Relaxed structures: TiSi

Biaxial strain was applied to TiSi in the (010) plane. Positive strain is tensile. The atoms and the rest of the lattice relaxed, so that the only stress is the imposed one.

TiSi (Cmmm), -1.6% biaxial strain in the (010) plane, relaxed in PBEsol (Quantum ESPRESSO):
{"group": "Cmmm", "cell": {"a": 3.573, "b": 4.203, "c": 3.725}, "sites": [["Si", "2d", 0, 0, 0.5], ["Ti", "2b", 0, 0.5, 0]]}

TiSi (Cmmm), -0.8% biaxial strain in the (010) plane, relaxed in PBEsol (Quantum ESPRESSO):
{"group": "Cmmm", "cell": {"a": 3.602, "b": 4.152, "c": 3.755}, "sites": [["Si", "2d", 0, 0, 0.5], ["Ti", "2b", 0, 0.5, 0]]}

TiSi (Cmmm), +0.8% biaxial strain in the (010) plane, relaxed in PBEsol (Quantum ESPRESSO):
{"group": "Cmmm", "cell": {"a": 3.66, "b": 4.063, "c": 3.816}, "sites": [["Si", "2d", 0, 0, 0.5], ["Ti", "2b", 0, 0.5, 0]]}

TiSi (Cmmm), +1.6% biaxial strain in the (010) plane, relaxed in PBEsol (Quantum ESPRESSO):
{"group": "Cmmm", "cell": {"a": 3.689, "b": 4.008, "c": 3.846}, "sites": [["Si", "2d", 0, 0, 0.5], ["Ti", "2b", 0, 0.5, 0]]}

TiSi (Cmmm), +1.6% biaxial strain in the (010) plane, other dimensions held, relaxed in PBEsol (Quantum ESPRESSO):
{"group": "Cmmm", "cell": {"a": 3.689, "b": 4.106, "c": 3.846}, "sites": [["Si", "2d", 0, 0, 0.5], ["Ti", "2b", 0, 0.5, 0]]}
